TiCuZnIn (F-43m)

This crystal was built from TiNiZnIn (F-43m) by replacing Ni by Cu.

r2SCAN: meta-GGA DFT (our DFT code), gave the structure
HSE06: hybrid DFT (our DFT code), relaxed for itself

Computing times, on virtual CPUs of a shared AMD EPYC server
Method | k-points | One run
r2SCAN (our DFT code) | 11×11×11 | 26 s on 1 CPU
SCAN (VASP) | 11×11×11 | not given
HSE06 (our DFT code) | 9×9×9 | 36 s on 4 CPUs
One run is the wall time to compute the 4-atom cell from scratch, at fixed geometry with those k-points, plus any analysis of its bands, orbitals and charges, which differs between methods.

The plasma energy is the unscreened one, from the bands' slopes on the Fermi surface, which was sampled on a fine grid of its own, and not on the k-mesh. It is not the plasmon's energy, which is shifted by transitions between bands. Among metals that have been measured, Drude fits to optical data mostly come within 10% of such values for simple and noble metals. They are up to about 40% lower for transition metals and their compounds, and lower still for strongly correlated ones. The product ρλ of resistivity and mean free path follows from the Fermi surface alone, which was sampled on a fine grid of its own, and not on the k-mesh. It assumes one mean free path λ for all electrons, and gives neither ρ nor λ by itself. The smaller it is, the less resistivity a thin film's or wire's surfaces add. As a guide to real films it is rough: among metals that have been measured, fits to resistivity against thickness match it for some, and are larger for most, at times tenfold. HSE06 tends to make a metal's bands too wide and its moments too large, so a GGA is often nearer to measurement.

The crystal is cubic (F-43m). Its primitive cell in POSCAR format:
TiCuZnIn
1.0
0 3.1531 3.1531
3.1531 0 3.1531
3.1531 3.1531 0
Ti Cu Zn In
1 1 1 1
Direct
0 0 0
0.75 0.75 0.75
0.25 0.25 0.25
0.5 0.5 0.5

Property | Method and value
Formation energy (eV/atom) | r2SCAN gives −0.061, HSE06 gives −0.024
Volume per atom (Å³) | r2SCAN gives 15.67, HSE06 gives 15.89
Drude plasma energy (mean over directions), in eV | r2SCAN gives 3.64
Resistivity times mean free path, ρλ (mean over directions), in 10⁻¹⁶ Ω m² | r2SCAN gives 15.5

It has no band gap in r2SCAN, and the states at the Fermi level are mainly Ti d. It has none in HSE06 either.

At 0 K, r2SCAN finds no imaginary vibration at the zone centre, though the machine-learned potential MACE-MPA-0 finds it unstable, with imaginary vibration in a supercell of 32 atoms (down to 26i cm⁻¹).